Relaxed structures: Zn6Hg2S6TeSe

Biaxial strain was applied to Zn6Hg2S6TeSe in the (001) plane. Positive strain is tensile. Indices refer to the conventional cell of the ordered crystal (Imm2). The atoms and the rest of the lattice relaxed, so that the only stress is the imposed one.

Zn6Hg2S6TeSe (Imm2), -1.6% biaxial strain in the (001) plane, relaxed in HSE06 (VASP):
{"group": "Imm2", "cell": {"a": 7.878, "b": 7.9, "c": 11.593}, "sites": [["Hg", "4c", 0.2499, 0, 0.499], ["S", "2a", 0, 0, 0.6383], ["S", "2b", 0, 0.5, 0.1385], ["S", "8e", 0.2493, 0.2392, 0.8689], ["Se", "2b", 0, 0.5, 0.6254], ["Te", "2a", 0, 0, 0.1255], ["Zn", "4c", 0.2409, 0.5, 0.489], ["Zn", "4d", 0, 0.2442, 0.7523], ["Zn", "4d", 0, 0.2641, 0.2581]]}

Zn6Hg2S6TeSe (Imm2), -1.6% biaxial strain in the (001) plane, relaxed in PBEsol (VASP):
{"group": "Imm2", "cell": {"a": 7.785, "b": 7.817, "c": 11.486}, "sites": [["Hg", "4c", 0.25, 0, 0.4986], ["S", "2a", 0, 0, 0.6394], ["S", "2b", 0, 0.5, 0.1396], ["S", "8e", 0.2491, 0.2384, 0.8684], ["Se", "2b", 0, 0.5, 0.6254], ["Te", "2a", 0, 0, 0.1257], ["Zn", "4c", 0.2409, 0.5, 0.4887], ["Zn", "4d", 0, 0.2444, 0.7524], ["Zn", "4d", 0, 0.2641, 0.2584]]}

Zn6Hg2S6TeSe (Imm2), -1.6% biaxial strain in the (001) plane, relaxed in r2SCAN (VASP):
{"group": "Imm2", "cell": {"a": 7.832, "b": 7.868, "c": 11.558}, "sites": [["Hg", "4c", 0.2497, 0.5, 0.9986], ["S", "2a", 0, 0, 0.64], ["S", "2b", 0, 0.5, 0.1406], ["S", "8e", 0.2492, 0.238, 0.8683], ["Se", "2b", 0, 0.5, 0.6251], ["Te", "2a", 0, 0, 0.1255], ["Zn", "4c", 0.241, 0.5, 0.4888], ["Zn", "4d", 0, 0.2447, 0.7521], ["Zn", "4d", 0, 0.2635, 0.2584]]}

Zn6Hg2S6TeSe (Imm2), -0.8% biaxial strain in the (001) plane, relaxed in HSE06 (VASP):
{"group": "Imm2", "cell": {"a": 7.942, "b": 7.964, "c": 11.483}, "sites": [["Hg", "4c", 0.2498, 0, 0.4984], ["S", "2a", 0, 0, 0.638], ["S", "2b", 0, 0.5, 0.1381], ["S", "8e", 0.2494, 0.2387, 0.8689], ["Se", "2b", 0, 0.5, 0.6259], ["Te", "2a", 0, 0, 0.126], ["Zn", "4c", 0.2409, 0.5, 0.4894], ["Zn", "4d", 0, 0.2436, 0.7524], ["Zn", "4d", 0, 0.2646, 0.258]]}

Zn6Hg2S6TeSe (Imm2), -0.8% biaxial strain in the (001) plane, relaxed in PBEsol (VASP):
{"group": "Imm2", "cell": {"a": 7.848, "b": 7.881, "c": 11.372}, "sites": [["Hg", "4c", 0.2498, 0, 0.4978], ["S", "2a", 0, 0, 0.639], ["S", "2b", 0, 0.5, 0.1389], ["S", "8e", 0.2493, 0.2377, 0.8684], ["Se", "2b", 0, 0.5, 0.6261], ["Te", "2a", 0, 0, 0.1263], ["Zn", "4c", 0.2408, 0.5, 0.4893], ["Zn", "4d", 0, 0.2437, 0.7525], ["Zn", "4d", 0, 0.2647, 0.2583]]}

Zn6Hg2S6TeSe (Imm2), -0.8% biaxial strain in the (001) plane, relaxed in r2SCAN (VASP):
{"group": "Imm2", "cell": {"a": 7.895, "b": 7.932, "c": 11.445}, "sites": [["Hg", "4c", 0.25, 0.5, 0.9978], ["S", "2a", 0, 0, 0.6396], ["S", "2b", 0, 0.5, 0.14], ["S", "8e", 0.2492, 0.2372, 0.8683], ["Se", "2b", 0, 0.5, 0.6257], ["Te", "2a", 0, 0, 0.1264], ["Zn", "4c", 0.2412, 0.5, 0.4894], ["Zn", "4d", 0, 0.2441, 0.7521], ["Zn", "4d", 0, 0.2643, 0.2583]]}

Zn6Hg2S6TeSe (Imm2), +0.8% biaxial strain in the (001) plane, relaxed in HSE06 (VASP):
{"group": "Imm2", "cell": {"a": 8.07, "b": 8.092, "c": 11.26}, "sites": [["Hg", "4c", 0.2494, 0, 0.5027], ["S", "2a", 0, 0, 0.3625], ["S", "2b", 0, 0.5, 0.863], ["S", "8e", 0.2497, 0.2378, 0.1311], ["Se", "2b", 0, 0.5, 0.3732], ["Te", "2a", 0, 0, 0.873], ["Zn", "4c", 0.241, 0.5, 0.5098], ["Zn", "4d", 0, 0.2427, 0.2474], ["Zn", "4d", 0, 0.2656, 0.7421]]}

Zn6Hg2S6TeSe (Imm2), +0.8% biaxial strain in the (001) plane, relaxed in PBEsol (VASP):
{"group": "Imm2", "cell": {"a": 7.975, "b": 8.008, "c": 11.139}, "sites": [["Hg", "4c", 0.2494, 0, 0.5033], ["S", "2a", 0, 0, 0.3615], ["S", "2b", 0, 0.5, 0.8621], ["S", "8e", 0.2496, 0.2369, 0.1316], ["Se", "2b", 0, 0.5, 0.3728], ["Te", "2a", 0, 0, 0.8727], ["Zn", "4c", 0.2408, 0.5, 0.51], ["Zn", "4d", 0, 0.2427, 0.2472], ["Zn", "4d", 0, 0.2657, 0.7419]]}

Zn6Hg2S6TeSe (Imm2), +0.8% biaxial strain in the (001) plane, relaxed in r2SCAN (VASP):
{"group": "Imm2", "cell": {"a": 8.023, "b": 8.06, "c": 11.215}, "sites": [["Hg", "4c", 0.2488, 0, 0.4962], ["S", "2a", 0, 0, 0.6393], ["S", "2b", 0, 0.5, 0.138], ["S", "8e", 0.2499, 0.236, 0.8683], ["Se", "2b", 0, 0.5, 0.6274], ["Te", "2a", 0, 0, 0.1274], ["Zn", "4c", 0.241, 0.5, 0.4904], ["Zn", "4d", 0, 0.2426, 0.7533], ["Zn", "4d", 0, 0.266, 0.2575]]}

Zn6Hg2S6TeSe (Imm2), +1.6% biaxial strain in the (001) plane, relaxed in HSE06 (VASP):
{"group": "Imm2", "cell": {"a": 8.134, "b": 8.156, "c": 11.144}, "sites": [["Hg", "4c", 0.2492, 0, 0.4969], ["S", "2a", 0, 0, 0.6372], ["S", "2b", 0, 0.5, 0.1366], ["S", "8e", 0.2497, 0.2375, 0.8689], ["Se", "2b", 0, 0.5, 0.6272], ["Te", "2a", 0, 0, 0.1276], ["Zn", "4c", 0.2412, 0.5, 0.4905], ["Zn", "4d", 0, 0.2423, 0.7528], ["Zn", "4d", 0, 0.2661, 0.2578]]}

Zn6Hg2S6TeSe (Imm2), +1.6% biaxial strain in the (001) plane, relaxed in PBEsol (VASP):
{"group": "Imm2", "cell": {"a": 8.038, "b": 8.072, "c": 11.022}, "sites": [["Hg", "4c", 0.2492, 0, 0.4962], ["S", "2a", 0, 0, 0.6382], ["S", "2b", 0, 0.5, 0.1374], ["S", "8e", 0.2496, 0.2364, 0.8684], ["Se", "2b", 0, 0.5, 0.6277], ["Te", "2a", 0, 0, 0.1279], ["Zn", "4c", 0.241, 0.5, 0.4904], ["Zn", "4d", 0, 0.2423, 0.753], ["Zn", "4d", 0, 0.2662, 0.2581]]}

Zn6Hg2S6TeSe (Imm2), +1.6% biaxial strain in the (001) plane, relaxed in r2SCAN (VASP):
{"group": "Imm2", "cell": {"a": 8.086, "b": 8.124, "c": 11.098}, "sites": [["Hg", "4c", 0.2487, 0, 0.5042], ["S", "2a", 0, 0, 0.3609], ["S", "2b", 0, 0.5, 0.8624], ["S", "8e", 0.2499, 0.2643, 0.6317], ["Se", "2b", 0, 0.5, 0.3721], ["Te", "2a", 0, 0, 0.8723], ["Zn", "4c", 0.241, 0.5, 0.5094], ["Zn", "4d", 0, 0.2422, 0.2465], ["Zn", "4d", 0, 0.2663, 0.7426]]}

Zn6Hg2S6TeSe (Imm2), +1.6% biaxial strain in the (001) plane, other dimensions held, relaxed in HSE06 (VASP):
{"group": "Imm2", "cell": {"a": 8.134, "b": 8.156, "c": 11.372}, "sites": [["Hg", "4c", 0.2495, 0, 0.4977], ["S", "2a", 0, 0, 0.6374], ["S", "2b", 0, 0.5, 0.1372], ["S", "8e", 0.2498, 0.2379, 0.869], ["Se", "2b", 0, 0.5, 0.6264], ["Te", "2a", 0, 0, 0.127], ["Zn", "4c", 0.2414, 0.5, 0.4901], ["Zn", "4d", 0, 0.2425, 0.7525], ["Zn", "4d", 0, 0.2657, 0.2577]]}

Zn6Hg2S6TeSe (Imm2), +1.6% biaxial strain in the (001) plane, other dimensions held, relaxed in PBEsol (VASP):
{"group": "Imm2", "cell": {"a": 8.038, "b": 8.072, "c": 11.256}, "sites": [["Hg", "4c", 0.2495, 0, 0.4971], ["S", "2a", 0, 0, 0.6385], ["S", "2b", 0, 0.5, 0.1382], ["S", "8e", 0.2497, 0.237, 0.8685], ["Se", "2b", 0, 0.5, 0.6268], ["Te", "2a", 0, 0, 0.1271], ["Zn", "4c", 0.2411, 0.5, 0.4898], ["Zn", "4d", 0, 0.2424, 0.7528], ["Zn", "4d", 0, 0.2656, 0.2579]]}

Zn6Hg2S6TeSe (Imm2), +1.6% biaxial strain in the (001) plane, other dimensions held, relaxed in r2SCAN (VASP):
{"group": "Imm2", "cell": {"a": 8.086, "b": 8.124, "c": 11.33}, "sites": [["Hg", "4c", 0.2491, 0, 0.5033], ["S", "2a", 0, 0, 0.3607], ["S", "2b", 0, 0.5, 0.8616], ["S", "8e", 0.2499, 0.2638, 0.6316], ["Se", "2b", 0, 0.5, 0.373], ["Te", "2a", 0, 0, 0.873], ["Zn", "4c", 0.2412, 0.5, 0.5098], ["Zn", "4d", 0, 0.2422, 0.2467], ["Zn", "4d", 0, 0.2658, 0.7427]]}
